Magnetic moments of ScCr4Mn (P-3m1)

The starting structure is that of ZrTiFe4 (P-3m1), with Fe replaced by Cr, Ti replaced by Mn, and Zr replaced by Sc.

Method
VASP relaxed the atoms and the lattice in PBE, with PBE PAW potentials (Sc_sv, Cr_pv, Mn_pv), a 520 eV cutoff, Gaussian smearing of 0.1 eV and 6×6×2 k-points along the computed cell's own vectors. The spins are collinear and spin–orbit coupling is left out, so no moment has an orbital part. An atom's moment is the part within a sphere round it, so the atoms' moments needn't add up to the cell's. In a test, such moments on V to Ni lay typically 0.2 to 0.4 μB from measured ordered moments. In a test, a search of spin orders like the one below ended with antiparallel spins for three in four known antiferromagnets, and with parallel ones for seven in eight ferromagnets.

Computing times, on virtual CPUs of a shared Intel Xeon server
Method | k-points | Work | Runs | Total CPU time
PBE (VASP) | 6×6×2 | 1 cell of 24 atoms, relaxed | 8 | 6.5 h
A total includes any relaxation, mostly from another method's geometry, and further runs for band edges, spin states, other properties or references, whose cells and meshes can differ.

The PBE formation energy is against the pure elements, each relaxed by the same method, and has no fitted corrections. In a test on known compounds, such values lay typically 0.05 eV per atom from measured enthalpies, and over 0.18 in one case of ten.

Structure
The crystal is trigonal (P-3m1). Its 24-atom cell in extended XYZ format, in Å:
24
Lattice="4.8709 0 0 -2.4355 4.2184 0 0 0 15.8188" pbc="T T T"
Sc 2.435 1.406 7.389
Sc 0 2.812 0.52
Sc 2.435 1.406 15.298
Sc 0 2.812 8.43
Cr 0 0 3.955
Cr 0 0 0
Cr 3.623 0.721 2.093
Cr 2.435 2.777 2.093
Cr 1.248 0.721 2.093
Cr -1.187 3.498 5.816
Cr 0 1.441 5.816
Cr 1.187 3.498 5.816
Cr 0 0 11.864
Cr 0 0 7.909
Cr 3.623 0.721 10.003
Cr 2.435 2.777 10.003
Cr 1.248 0.721 10.003
Cr -1.187 3.498 13.725
Cr 0 1.441 13.725
Cr 1.187 3.498 13.725
Mn 0 2.812 3.479
Mn 2.435 1.406 4.43
Mn 0 2.812 11.389
Mn 2.435 1.406 12.339

Spin moments in μB, in the same order of atoms:
PBE: −0.03 −0.03 0.03 0.03 0.00 0.00 −0.27 −0.27 −0.27 −0.27 −0.27 −0.27 0.00 0.00 0.27 0.27 0.27 0.27 0.27 0.27 2.75 2.75 −2.75 −2.75

Results
Net spin moment of the 24-atom cell: PBE gives 0.00 μB
Formation energy: PBE gives 0.193 eV/atom
Volume: PBE gives 13.54 Å³ per atom

In PBE the state given has antiparallel spins that cancel, and no gap or one of under 0.1 eV. Its spins started with sizes of 4 μB on Mn. The cell was doubled to hold this order. The crystal was first relaxed from a start with parallel spins, and two other patterns of signs were then tried at that geometry. The lower lay 7 meV per atom of Mn below the first state, so it was relaxed in its turn and is the one given. The first had antiparallel spins that don't cancel, with a net moment of 8.05 μB for this cell. So small a difference leaves the true order open. The relaxation kept the symmetry of the atoms and their starting spins. Any distortions of under 0.02 Å were then averaged out.

As the formation energy is positive, the crystal is unstable against its elements in this method.